Relaxed structures: Ti2IrCo2Al

Films of Ti2IrCo2Al with (010) faces were cut to different thicknesses. Each has the bulk's composition, and bare surfaces. Indices refer to the conventional cell of the ordered crystal (Amm2). The in-plane lattice was held at the bulk's, and all atoms relaxed.

The (010) surface of Ti2IrCo2Al (Amm2), 3.8 Å film, relaxed in PBEsol (VASP):
12
Lattice="3.8601 0 0 0 10.8391 0 0 0 14.8812" pbc="T T F"
Al 1.93 1.313 6.133
Ti 0 4.16 6.075
Ir 1.93 5.743 6.511
Ti 0 7.394 6.83
Co 0 10.519 6.774
Co 1.93 3.388 7.374
Co 1.93 8.807 7.507
Ti 0 1.975 8.051
Co 0 5.099 8.107
Ir 1.93 0.324 8.37
Al 1.93 6.733 8.748
Ti 0 9.58 8.807

The (010) surface of Ti2IrCo2Al (Amm2), 5.6 Å film, relaxed in PBEsol (VASP):
18
Lattice="3.8601 0 0 0 10.8391 0 0 0 16.7624" pbc="T T F"
Ti 0 7.194 6.256
Al 1.93 1.632 6.438
Ir 1.93 5.538 6.545
Co 0 0.049 6.645
Ti 0 3.924 6.674
Co 1.93 8.794 6.704
Ti 0 1.596 8.381
Co 1.93 3.679 8.381
Co 0 5.582 8.381
Al 1.93 7.158 8.381
Ti 0 9.128 8.381
Ir 1.93 10.726 8.381
Co 0 0.049 10.117
Ti 0 3.924 10.089
Co 1.93 8.794 10.059
Ir 1.93 5.538 10.218
Al 1.93 1.632 10.324
Ti 0 7.194 10.506

The (010) surface of Ti2IrCo2Al (Amm2), 7.5 Å film, relaxed in PBEsol (VASP):
24
Lattice="3.8601 0 0 0 10.8391 0 0 0 18.6436" pbc="T T F"
Al 1.93 1.411 6.263
Ti 0 7.359 6.347
Ti 0 4.052 6.558
Ir 1.93 5.7 6.552
Co 0 10.617 6.67
Co 1.93 8.798 6.824
Ti 0 1.605 8.133
Co 1.93 3.672 8.148
Co 0 5.588 8.37
Ir 1.93 10.733 8.417
Al 1.93 7.187 8.537
Ti 0 9.153 8.6
Ti 0 3.733 10.044
Al 1.93 1.767 10.106
Ir 1.93 5.314 10.227
Co 0 0.169 10.274
Ti 0 7.025 10.511
Co 1.93 9.091 10.496
Co 1.93 3.379 11.819
Co 0 5.197 11.973
Ir 1.93 0.28 12.092
Ti 0 9.471 12.086
Ti 0 1.939 12.297
Al 1.93 6.83 12.381
